Computed properties of Mg2CdZnO4 (Pm)

The starting structure is that of ZnO (P6_3mc), with 1/2 of the Zn replaced by Mg and 1/4 of the Zn replaced by Cd in one ordered arrangement.

Method
We optimised the atoms and lattice with plane-wave PBE in VASP, keeping the symmetry. For comparison we relaxed it with the machine-learned potential MACE-MPA-0.

Computing times, on virtual CPUs of a shared server
Method | k-points | One run
PBE (VASP) | 8×12×7 | 3.1 min on 4 CPUs
MACE-MPA-0 | n/a | under 1 s on 1 CPU
One run is the wall time to compute the 8-atom cell from scratch, at fixed geometry with those k-points, plus any analysis of its bands, orbitals and charges, which differs between methods.

Structure
Monoclinic, Pm (No. 6), with a = 5.399 Å, b = 3.360 Å, c = 5.893 Å, β = 90.4°
O 1b (0.133, 1/2, 0.810), 1b (0.584, 1/2, 0.164), 1a (0.139, 0, 0.361), 1a (0.622, 0, 0.668)
Mg 1b (0.504, 1/2, 0.828), 1a (0.502, 0, 0.340)
Zn 1a (0.996, 0, 0.668)
Cd 1b (0.998, 1/2, 0.161)

Mg has 4 O at 1.97 to 2.03 Å; Zn has 4 O at 1.97 to 2.02 Å; Cd has 4 O at 2.18 to 2.24 Å.

Properties
Property | Method and value
Band gap (eV) | PBE gives 1.14
Formation energy (eV/atom) | PBE gives −1.920, MACE-MPA-0 gives −2.042
Volume per atom (Å³) | PBE gives 13.36, MACE-MPA-0 gives 13.32
Bulk modulus (GPa) | MACE-MPA-0 gives 103
Harmonic-mean electron mass (m_e) | PBE gives 0.223

In PBE the gap is direct; the valence edge is mainly O p.

Stability
At 0 K, MACE-MPA-0 finds no imaginary vibration in a supercell of 32 atoms.